Relaxed structures: Ge2Si

The amount of Ga in Ge2Si was varied, by putting it in place of one Si atom (site 2 of 4) in cells of 72, 48 and 24 atoms. In each cell the atoms and the lattice relaxed.

Ga substituting for Si (site 2 of 4) in Ge2Si (Cm), 12.5% Ga, relaxed in LDA (CP2K):
24
Lattice="0.0009 -3.8741 -6.4597 -0.0001 -3.8735 6.4594 -10.1012 1.938 0.0009" pbc="T T T"
Si -2.209 -3.873 -3.657
Ge -5.639 -1.918 -3.612
Ge -4.452 -3.876 -2.851
Ge -1.133 -5.818 -2.823
Si -7.855 -1.945 -2.818
Ge -1.126 -1.929 -2.826
Ge -7.892 -5.809 -0.43
Ge -1.122 -5.796 -0.403
Ge -4.439 -3.874 -0.431
Ge -1.121 -1.951 -0.406
Ge -7.887 -1.938 -0.425
Ge -4.46 0 -0.37
Ge -5.626 -5.795 0.424
Si -8.993 -3.872 0.41
Si -2.237 -3.873 0.414
Ge -5.624 -1.951 0.426
Si -8.992 0.001 0.408
Si -2.221 0 0.443
Ge -8.96 -3.887 2.807
Ga -2.248 -3.873 2.763
Ge -8.974 0.013 2.803
Ge -5.656 -1.954 2.851
Si -7.884 -1.929 3.636
Ge -4.456 -3.869 3.674
